Bi2P2S3 (R-3m)

Bi2P2S3 was modelled from Bi2P2Se3 (R-3m; itself made from Bi4Te3 by substitution) by replacing Se by S.

Method
VASP relaxed the cell in PBEsol, with PBE PAW potentials (P, S, Bi_d), a 450 eV cutoff, Gaussian smearing of 0.1 eV.

Computing times, on virtual CPUs of a shared server
Method | k-points | One run
PBEsol (VASP) | 12×12×12 | 2.5 min on 4 CPUs
r2SCAN (VASP) | 12×12×12 | 4.7 min on 4 CPUs
One run is the wall time to compute the 7-atom cell from scratch, at fixed geometry with those k-points, plus any analysis of its bands, orbitals and charges, which differs between methods.

A machine-learned potential finds that this structure, once disturbed, distorts and gains at least 179 meV per atom. The density of states is a broadened average over interpolated bands, and can be 20% or more from the value at the Fermi level itself. The formation energy's elemental references include orthorhombic P and the S8 molecule.

Structure
The crystal is trigonal, R-3m (No. 166, hexagonal axes), with a = 3.418 Å, c = 43.543 Å. Its sites are P 6c (0, 0, 0.2976); S 3a (0, 0, 0), 6c (0, 0, 0.3995); Bi 6c (0, 0, 0.1352).

Properties
Property | PBEsol
Formation energy (eV/atom) | 0.034
Volume per atom (Å³) | 20.98
Density of states at E_F (states/eV per atom) | 0.28

It has no band gap in PBEsol, and the states at the Fermi level are mainly Bi p and P p. Local-orbital RPBE in the program SIESTA disagrees on the volume per atom, giving 24.46 Å³. The machine-learned potential PET-MAD-S 1.6 has no result, as it relaxes the crystal to another structure.

Stability
At 0 K, local-orbital RPBE in the program SIESTA finds it unstable, with imaginary vibration at the zone centre (down to 117i cm⁻¹). In PBEsol it is unstable against its elements.